Tetragonal InAl4N3As2 from first principles

This crystal was modelled from InGa4P3As2 (I-4m2; itself made from GaP by substitution) by replacing Ga by Al, then replacing P by N.

Structure relaxed by r2SCAN in our DFT code. Relaxed separately: the hybrid HSE06 (our DFT code) and PBEsol (our DFT code).

Computing times, on virtual CPUs of a shared AMD EPYC server
Method | k-points | One run
r2SCAN (our DFT code) | 9×9×9 | 1.7 min on 1 CPU
PBEsol (our DFT code) | 9×9×9 | 78 s on 1 CPU
MS1 (VASP) | 9×9×9 | not given
HSE06 (our DFT code) | 9×9×9 | 60 s on 12 CPUs
One run is the wall time to compute the 10-atom cell from scratch, at fixed geometry with those k-points, plus any analysis of its bands, orbitals and charges, which differs between methods.

The hardness isn't simulated, but is estimated as 0.151 times the shear modulus, by Teter's empirical rule. In tests on known covalent crystals, that was typically within 20% of the measured hardness, and at times 50% off. It leaves out the hardening of real samples by alloying, dopants and other defects. HSE06 tends to make a metal's bands too wide and its moments too large, so a GGA is often nearer to measurement.

data_InAl4N3As2
_symmetry_space_group_name_H-M 'I-4m2'
_symmetry_Int_Tables_number 119
_cell_length_a 3.545
_cell_length_b 3.545
_cell_length_c 24.09
_cell_angle_alpha 90
_cell_angle_beta 90
_cell_angle_gamma 90
loop_
_atom_site_label
_atom_site_fract_x
_atom_site_fract_y
_atom_site_fract_z
N1 0 0.5 0.1781
N2 0.5 0 0.25
Al1 0 0 0.361
Al2 0 0 0.214
As1 0.5 0 0.0746
In1 0 0 0

Property | Method and value
Formation energy (eV/atom) | r2SCAN gives −0.759, HSE06 gives −0.674, PBEsol gives −0.638
Volume per atom (Å³) | r2SCAN gives 15.14, HSE06 gives 15.06, PBEsol gives 15.11
Bulk modulus (GPa) | HSE06 gives 129, PBEsol gives 121
Vickers hardness estimate (GPa) | HSE06 gives 8.8, PBEsol gives 6.5

It has no band gap in r2SCAN, and the states at the Fermi level are mainly As p. It has none in HSE06 either.

At 0 K, r2SCAN finds no imaginary vibration at the zone centre.